Relaxed structures: BaRhPdSb2

The outermost plane of Rh on both faces of a (100) film of BaRhPdSb2 was replaced by Co, Ni or Ir. The film has 20 atoms in its cell. They relaxed, at the in-plane lattice that an earlier step gave it.

A (100) film of BaRhPdSb2, about 9 Å thick (on the ordered crystal's own axes), relaxed in PBEsol:
20
Lattice="4.6946 0 0 0 10.442 0 0 0 20.0414" pbc="T T F"
Sb 0 5.289 6.366
Sb 2.347 9.085 6.4
Ba 2.347 2.534 6.522
Rh 2.347 6.462 6.604
Pd 0 10.273 6.905
Pd 2.347 0.041 8.695
Rh 0 4.041 8.778
Ba 0 7.841 8.808
Sb 2.347 5.224 8.858
Sb 0 1.402 8.992
Sb 2.347 9.04 11.05
Ba 2.347 2.602 11.233
Sb 0 5.218 11.184
Rh 2.347 6.401 11.263
Pd 0 10.401 11.346
Pd 2.347 0.169 13.137
Rh 0 3.98 13.437
Ba 0 7.908 13.519
Sb 0 1.357 13.641
Sb 2.347 5.153 13.675

A (100) film of BaRhPdSb2, about 9 Å thick (on the ordered crystal's own axes), with Co for the outermost Rh, spin-polarized, relaxed in PBEsol:
20
Lattice="4.6946 0 0 0 10.442 0 0 0 20.3083" pbc="T T F"
Sb 0 5.396 6.518
Sb 2.347 8.925 6.579
Ba 2.347 2.562 6.672
Co 2.347 6.427 6.816
Pd 0 10.19 7.045
Pd 2.347 0.008 8.805
Rh 0 4.042 8.896
Sb 2.347 5.255 8.993
Ba 0 7.841 9.01
Sb 0 1.383 9.091
Sb 2.347 9.059 11.217
Ba 2.347 2.601 11.299
Sb 0 5.188 11.315
Rh 2.347 6.4 11.412
Pd 0 10.434 11.503
Pd 2.347 0.252 13.264
Co 0 4.015 13.492
Ba 0 7.88 13.636
Sb 0 1.517 13.729
Sb 2.347 5.046 13.79

A (100) film of BaRhPdSb2, about 9 Å thick (on the ordered crystal's own axes), with Ni for the outermost Rh, relaxed in PBEsol:
20
Lattice="4.6946 0 0 0 10.442 0 0 0 20.3083" pbc="T T F"
Sb 0 5.356 6.534
Sb 2.347 9.004 6.563
Ba 2.347 2.564 6.653
Ni 2.347 6.465 6.833
Pd 0 10.249 7.034
Pd 2.347 0.027 8.811
Rh 0 4.048 8.911
Sb 2.347 5.245 8.985
Ba 0 7.853 8.972
Sb 0 1.392 9.117
Sb 2.347 9.05 11.192
Ba 2.347 2.589 11.336
Sb 0 5.197 11.324
Rh 2.347 6.394 11.397
Pd 0 10.415 11.498
Pd 2.347 0.193 13.275
Ni 0 3.978 13.476
Sb 0 1.438 13.745
Ba 0 7.878 13.656
Sb 2.347 5.086 13.774

A (100) film of BaRhPdSb2, about 9 Å thick (on the ordered crystal's own axes), with Ir for the outermost Rh, relaxed in PBEsol:
20
Lattice="4.6946 0 0 0 10.442 0 0 0 20.3083" pbc="T T F"
Sb 0 5.33 6.474
Sb 2.347 9.069 6.487
Ba 2.347 2.536 6.654
Ir 2.347 6.484 6.788
Pd 0 10.259 7.027
Pd 2.347 0.038 8.807
Rh 0 4.037 8.895
Ba 0 7.858 8.942
Sb 2.347 5.203 9.023
Sb 0 1.392 9.112
Sb 2.347 9.05 11.196
Sb 0 5.239 11.285
Ba 2.347 2.584 11.366
Rh 2.347 6.405 11.413
Pd 0 10.404 11.501
Pd 2.347 0.183 13.281
Ir 0 3.958 13.52
Ba 0 7.906 13.654
Sb 0 1.373 13.821
Sb 2.347 5.112 13.834
